Trigonal PbHgTe2 from first principles

PbHgTe2 was modelled from CdHgTe2 (R3m) by replacing Cd by Pb.

We optimised the atoms and lattice with plane-wave PBE in our DFT code, keeping the symmetry. We then ran the hybrid HSE03 (VASP) on the result. For comparison we relaxed it with the machine-learned potential PET-OMat-S.

Computing times, on virtual CPUs of a shared Intel Xeon (Granite Rapids) server
Method | k-points | One run
PBE (our DFT code) | 7×7×7 | 93 s on 1 CPU
r2SCAN (our DFT code) | 7×7×7 | 2.6 min on 1 CPU
HSE03 (VASP) | 4×4×4 | not given
PET-OMat-S | n/a | 1 s on 1 CPU
One run is the wall time to compute the 4-atom cell from scratch, at fixed geometry with those k-points, plus any analysis of its bands, orbitals and charges, which differs between methods.

A machine-learned potential finds that this structure, once disturbed, distorts and gains at least 68 meV per atom. The HSE03 k-mesh misses a band edge, which was reached by a step of 0.36 eV along the PBE bands. Spin-orbit coupling is left out of the properties listed below, though the crystal holds Hg, Pb and Te.

The crystal is trigonal (R3m). Its primitive cell in JSON:
{"lattice_angstrom": [[2.358, 4.0842, 0.0], [-2.358, 4.0842, 0.0], [0.0, -2.7228, 8.837]], "species": ["Pb", "Te", "Te", "Hg"], "fractional": [[0.0027, 0.0027, 0.008], [0.1339, 0.1339, 0.4018], [0.6132, 0.6132, 0.8396], [0.5002, 0.5002, 0.5006]]}

Hg has 4 Te at 2.86 to 3.00 Å.

Band gap (eV): PBE gives 0.24, HSE03 gives 0.61
Formation energy (eV/atom): PBE gives −0.177, PET-OMat-S gives −0.183
Volume per atom (Å³): PBE gives 42.55, PET-OMat-S gives 42.59
Highest TO phonon at Γ (cm⁻¹): PBE gives 122, PET-OMat-S gives 119

At 0 K, PBE finds it unstable against strain, though PBE in the program GPAW finds no imaginary vibration at the zone centre.